Relaxed structures: VSnS4

Biaxial strain was applied to VSnS4 in the (0001) plane. Positive strain is tensile. The atoms and the rest of the lattice relaxed, so that the only stress is the imposed one.

VSnS4 (P3m1), -0.75% biaxial strain in the (0001) plane, spin-polarized, relaxed in PBE+D3(BJ) (VASP):
{"group": "P3m1", "cell": {"a": 3.445, "c": 11.466}, "sites": [["S", "1a", 0, 0, 0.5096], ["S", "1a", 0, 0, 0.9872], ["S", "1b", "1/3", "2/3", 0.2584], ["S", "1c", "2/3", "1/3", 0.7444], ["Sn", "1c", "2/3", "1/3", 0.1229], ["V", "1b", "1/3", "2/3", 0.6275]]}

VSnS4 (P3m1), -1.5% biaxial strain in the (0001) plane, spin-polarized, relaxed in PBE+D3(BJ) (VASP):
{"group": "P3m1", "cell": {"a": 3.419, "c": 11.517}, "sites": [["S", "1a", 0, 0, 0.5092], ["S", "1a", 0, 0, 0.987], ["S", "1b", "1/3", "2/3", 0.2587], ["S", "1c", "2/3", "1/3", 0.7448], ["Sn", "1c", "2/3", "1/3", 0.123], ["V", "1b", "1/3", "2/3", 0.6274]]}

VSnS4 (P3m1), -2.25% biaxial strain in the (0001) plane, spin-polarized, relaxed in PBE+D3(BJ) (VASP):
{"group": "P3m1", "cell": {"a": 3.392, "c": 11.568}, "sites": [["S", "1a", 0, 0, 0.5087], ["S", "1a", 0, 0, 0.987], ["S", "1b", "1/3", "2/3", 0.2589], ["S", "1c", "2/3", "1/3", 0.7451], ["Sn", "1c", "2/3", "1/3", 0.1231], ["V", "1b", "1/3", "2/3", 0.6273]]}

VSnS4 (P3m1), -2.25% biaxial strain in the (0001) plane, other dimensions held, spin-polarized, relaxed in PBE+D3(BJ) (VASP):
{"group": "P3m1", "cell": {"a": 3.392, "c": 11.412}, "sites": [["S", "1a", 0, 0, 0.5074], ["S", "1a", 0, 0, 0.9852], ["S", "1b", "1/3", "2/3", 0.2605], ["S", "1c", "2/3", "1/3", 0.7464], ["Sn", "1c", "2/3", "1/3", 0.1231], ["V", "1b", "1/3", "2/3", 0.6274]]}
